Relaxed structures: Mo3Ni

In Mo3Ni, every Ni atom was replaced by Ag or Pt. Each began in the structure of Mo3Ni, and the atoms and the lattice relaxed within its symmetry.

Mo3Ni (Pm-3m), relaxed in LDA (GPAW):
{"group": "Pm-3m", "cell": {"a": 3.796}, "sites": [["Mo", "3c", 0, 0.5, 0.5], ["Ni", "1a", 0, 0, 0]]}

Mo3Ni (Pm-3m), relaxed in r2SCAN (VASP):
{"group": "Pm-3m", "cell": {"a": 3.855}, "sites": [["Mo", "3c", 0, 0.5, 0.5], ["Ni", "1a", 0, 0, 0]]}

Mo3Ni (Pm-3m), relaxed in PBE (CP2K):
{"group": "Pm-3m", "cell": {"a": 3.88}, "sites": [["Mo", "3c", 0, 0.5, 0.5], ["Ni", "1a", 0, 0, 0]]}

Mo3Ag (Pm-3m), relaxed in PBEsol (Quantum ESPRESSO):
{"group": "Pm-3m", "cell": {"a": 3.945}, "sites": [["Ag", "1a", 0, 0, 0], ["Mo", "3c", 0, 0.5, 0.5]]}

Mo3Ag (Pm-3m), relaxed in LDA (GPAW):
{"group": "Pm-3m", "cell": {"a": 3.916}, "sites": [["Ag", "1a", 0, 0, 0], ["Mo", "3c", 0, 0.5, 0.5]]}

Mo3Ag (Pm-3m), relaxed in r2SCAN (VASP):
{"group": "Pm-3m", "cell": {"a": 3.979}, "sites": [["Ag", "1a", 0, 0, 0], ["Mo", "3c", 0, 0.5, 0.5]]}

Mo3Ag (Pm-3m), relaxed in PBE (CP2K):
{"group": "Pm-3m", "cell": {"a": 4.009}, "sites": [["Ag", "1a", 0, 0, 0], ["Mo", "3c", 0, 0.5, 0.5]]}

Mo3Pt (Pm-3m), relaxed in PBEsol (Quantum ESPRESSO):
{"group": "Pm-3m", "cell": {"a": 3.921}, "sites": [["Mo", "3c", 0, 0.5, 0.5], ["Pt", "1a", 0, 0, 0]]}

Mo3Pt (Pm-3m), relaxed in LDA (GPAW):
{"group": "Pm-3m", "cell": {"a": 3.896}, "sites": [["Mo", "3c", 0, 0.5, 0.5], ["Pt", "1a", 0, 0, 0]]}

Mo3Pt (Pm-3m), relaxed in r2SCAN (VASP):
{"group": "Pm-3m", "cell": {"a": 3.951}, "sites": [["Mo", "3c", 0, 0.5, 0.5], ["Pt", "1a", 0, 0, 0]]}

Mo3Pt (Pm-3m), relaxed in PBE (CP2K):
{"group": "Pm-3m", "cell": {"a": 3.978}, "sites": [["Mo", "3c", 0, 0.5, 0.5], ["Pt", "1a", 0, 0, 0]]}

Mo3Ag (Pm-3m), held on the lattice of Mo3Ni, relaxed in PBEsol (Quantum ESPRESSO):
{"group": "Pm-3m", "cell": {"a": 3.826}, "sites": [["Ag", "1a", 0, 0, 0], ["Mo", "3c", 0, 0.5, 0.5]]}

Mo3Ag (Pm-3m), held on the lattice of Mo3Ni, relaxed in LDA (GPAW):
{"group": "Pm-3m", "cell": {"a": 3.796}, "sites": [["Ag", "1a", 0, 0, 0], ["Mo", "3c", 0, 0.5, 0.5]]}

Mo3Ag (Pm-3m), held on the lattice of Mo3Ni, relaxed in r2SCAN (VASP):
{"group": "Pm-3m", "cell": {"a": 3.855}, "sites": [["Ag", "1a", 0, 0, 0], ["Mo", "3c", 0, 0.5, 0.5]]}

Mo3Ag (Pm-3m), held on the lattice of Mo3Ni, relaxed in PBE (CP2K):
{"group": "Pm-3m", "cell": {"a": 3.879}, "sites": [["Ag", "1a", 0, 0, 0], ["Mo", "3c", 0, 0.5, 0.5]]}
